Crystal record: RbMgAuTe2 (Cmme)

The starting structure is a calculated one from the Alexandria database (agm002344654).

r2SCAN: meta-GGA DFT (our DFT code), gave the structure
G0W0@PBE: many-body GW (VASP), at the r2SCAN geometry
PBEsol: plane-wave DFT (our DFT code), relaxed for itself
HISS+SOC: hybrid DFT (our DFT code), at the r2SCAN geometry

Computing times, on virtual CPUs of a shared AMD EPYC server
Method | k-points | One run
r2SCAN (our DFT code) | 5×5×4 | 80 s on 1 CPU
PBEsol (our DFT code) | 5×5×4 | 61 s on 1 CPU
rSCAN (GPAW) | 5×5×4 | not given
HSE06 (our DFT code) | 3×3×2 | 38 s on 2 CPUs
HISS+SOC (our DFT code) | 3×3×2 | 2.4 min on 6 CPUs
G0W0@PBE (VASP) | 3×3×3 | not given
evGW0@r2SCAN (VASP) | 2×2×2 | not given
One run is the wall time to compute the 10-atom cell from scratch, at fixed geometry with those k-points, plus any analysis of its bands, orbitals and charges, which differs between methods.

The G0W0@PBE k-mesh misses a band edge, which was reached by a step of 0.20 eV along the r2SCAN bands. HISS is a doubly range-separated hybrid on PBE, with exact exchange only at middle range.

data_RbMgAuTe2
_symmetry_space_group_name_H-M 'Cmme'
_symmetry_Int_Tables_number 67
_cell_length_a 6.824
_cell_length_b 15.29
_cell_length_c 6.634
_cell_angle_alpha 90
_cell_angle_beta 90
_cell_angle_gamma 90
loop_
_atom_site_label
_atom_site_fract_x
_atom_site_fract_y
_atom_site_fract_z
Mg1 0.25 0 0
Rb1 0 0.25 0.7215
Te1 0 0.1153 0.2134
Au1 0 0 0.5

Mg has 4 Te at 2.83 Å.

Band gap (eV): r2SCAN gives 2.47, G0W0@PBE gives 2.94, PBEsol gives 1.93, HISS+SOC gives 2.83
Formation energy (eV/atom): r2SCAN gives −0.887, PBEsol gives −0.691
Volume per atom (Å³): r2SCAN gives 34.61, PBEsol gives 32.86
Mean static permittivity: r2SCAN gives 10.8
Bulk modulus (GPa): PBEsol gives 18
Mean electronic permittivity: r2SCAN gives 5.15, PBEsol gives 6.11
Shear modulus (GPa): PBEsol gives 6
Debye temperature from elasticity (K): PBEsol gives 109

In r2SCAN the gap is indirect. The self-consistent evGW0@r2SCAN in the program VASP gives a band gap of 3.25 eV.

At 0 K, r2SCAN finds a vibration that is very soft or unstable.